Relaxed structures: AgBO2

In AgBO2, every Ag atom was replaced by Li, Na or Au. Each began in the structure of AgBO2, and the atoms and the lattice relaxed within its symmetry.

AgBO2 (C2/c), relaxed in rVV10 (our DFT code):
{"group": "C2/c", "cell": {"a": 6.3, "b": 8.294, "c": 4.085, "beta": 110.26}, "sites": [["Ag", "4e", 0, 0.1241, 0.75], ["B", "4e", 0, 0.4976, 0.25], ["O", "8f", 0.1284, 0.4063, 0.067]]}

AgBO2 (C2/c), relaxed in LDA (SIESTA):
{"group": "C2/c", "cell": {"a": 6.224, "b": 7.872, "c": 4.028, "beta": 111.86}, "sites": [["Ag", "4e", 0, 0.1229, 0.75], ["B", "4e", 0, 0.4972, 0.25], ["O", "8f", 0.1306, 0.4027, 0.0729]]}

LiBO2 (C2/c), relaxed in HSE06+D3 (VASP):
{"group": "C2/c", "cell": {"a": 5.522, "b": 7.913, "c": 4.001, "beta": 118.79}, "sites": [["B", "4e", 0, 0.4944, 0.25], ["Li", "4e", 0, 0.1983, 0.75], ["O", "8f", 0.154, 0.4008, 0.0988]]}

LiBO2 (C2/c), relaxed in rVV10 (our DFT code):
{"group": "C2/c", "cell": {"a": 5.604, "b": 7.963, "c": 4.059, "beta": 119.06}, "sites": [["B", "4e", 0, 0.4937, 0.25], ["Li", "4e", 0, 0.1962, 0.75], ["O", "8f", 0.1539, 0.4003, 0.1]]}

LiBO2 (C2/c), relaxed in r2SCAN+D3(BJ) (our DFT code):
{"group": "C2/c", "cell": {"a": 5.608, "b": 7.839, "c": 4.0, "beta": 119.79}, "sites": [["B", "4e", 0, 0.494, 0.25], ["Li", "4e", 0, 0.1959, 0.75], ["O", "8f", 0.1541, 0.3998, 0.1039]]}

NaBO2 (C2/c), relaxed in rVV10 (our DFT code):
{"group": "C2/c", "cell": {"a": 6.219, "b": 8.192, "c": 4.037, "beta": 123.08}, "sites": [["B", "4e", 0, 0.4942, 0.75], ["Na", "4e", 0, 0.1546, 0.25], ["O", "8f", 0.1527, 0.4067, 0.1332]]}

NaBO2 (C2/c), relaxed in r2SCAN+D3(BJ) (our DFT code):
{"group": "C2/c", "cell": {"a": 5.913, "b": 8.096, "c": 3.97, "beta": 121.32}, "sites": [["B", "4e", 0, 0.4944, 0.75], ["Na", "4e", 0, 0.1516, 0.25], ["O", "8f", 0.1567, 0.4066, 0.1265]]}

AuBO2 (C2/c), unstable to distortion according to a learned potential, relaxed in rVV10 (our DFT code):
{"group": "C2/c", "cell": {"a": 6.088, "b": 9.026, "c": 4.147, "beta": 109.76}, "sites": [["Au", "4e", 0, 0.1086, 0.25], ["B", "4e", 0, 0.4993, 0.75], ["O", "8f", 0.13, 0.4141, 0.5643]]}

AuBO2 (C2/c), unstable to distortion according to a learned potential, relaxed in LDA (SIESTA) (doubtful: it relaxed to a cell whose proportions differ from the given one's by over 8%):
{"group": "C2/c", "cell": {"a": 6.0, "b": 8.355, "c": 4.082, "beta": 109.9}, "sites": [["Au", "4e", 0, 0.1119, 0.75], ["B", "4e", 0, 0.4986, 0.25], ["O", "8f", 0.1311, 0.4081, 0.0647]]}

NaBO2 (C2/c), held on the lattice of AgBO2, relaxed in HSE06+D3 (VASP):
{"group": "C2/c", "cell": {"a": 6.19, "b": 8.387, "c": 4.028, "beta": 110.02}, "sites": [["B", "4e", 0, 0.4971, 0.25], ["Na", "4e", 0, 0.1793, 0.75], ["O", "8f", 0.1325, 0.409, 0.0692]]}

NaBO2 (C2/c), held on the lattice of AgBO2, relaxed in rVV10 (our DFT code):
{"group": "C2/c", "cell": {"a": 6.3, "b": 8.294, "c": 4.085, "beta": 110.26}, "sites": [["B", "4e", 0, 0.4965, 0.25], ["Na", "4e", 0, 0.1752, 0.75], ["O", "8f", 0.1323, 0.4073, 0.0707]]}

NaBO2 (C2/c), held on the lattice of AgBO2, relaxed in r2SCAN+D3(BJ) (our DFT code):
{"group": "C2/c", "cell": {"a": 6.247, "b": 8.153, "c": 4.021, "beta": 110.66}, "sites": [["B", "4e", 0, 0.4969, 0.25], ["Na", "4e", 0, 0.1745, 0.75], ["O", "8f", 0.1327, 0.4066, 0.0729]]}
